Relaxed structures: ScVTe10

Sheets with different numbers of (001) layers were taken from layered ScVTe10, stacked as in the bulk. Indices refer to the conventional cell of the ordered crystal (Amm2). Each sheet stands free in vacuum, and its atoms and in-plane lattice relaxed.

A sheet of ScVTe10 (Amm2), 1 layer, spin-polarized, relaxed in PBE+D3(BJ) (VASP):
12
Lattice="3.8568 0 0 0 13.507 0 0 0 18.1855" pbc="T T F"
Te 0 1.371 6.469
Te 0 12.136 6.469
Te 1.928 6.754 8.029
Sc 1.928 0 8.275
Te 0 4.337 8.665
Te 0 9.17 8.665
Te 1.928 2.459 9.889
Te 1.928 11.048 9.889
V 0 6.754 10.098
Te 0 0 10.593
Te 1.928 5.404 11.658
Te 1.928 8.103 11.658

A sheet of ScVTe10 (Amm2), 2 layers, spin-polarized, relaxed in PBE+D3(BJ) (VASP):
24
Lattice="3.8595 0 0 0 13.4533 0 0 0 25.36" pbc="T T F"
Te 0 1.37 6.426
Te 0 12.083 6.426
Te 1.93 6.727 8.082
Sc 1.93 0 8.234
Te 0 4.331 8.682
Te 0 9.122 8.682
Te 1.93 2.454 9.885
Te 1.93 11 9.885
V 0 6.727 10.15
Te 0 0 10.514
Te 1.93 5.372 11.706
Te 1.93 8.081 11.706
Te 1.93 1.375 13.713
Te 1.93 12.078 13.713
Te 0 6.727 15.151
Sc 0 0 15.487
Te 1.93 4.31 15.805
Te 1.93 9.143 15.805
Te 0 2.453 17.069
Te 0 11 17.069
V 1.93 6.727 17.226
Te 1.93 0 17.805
Te 0 5.378 18.792
Te 0 8.076 18.792
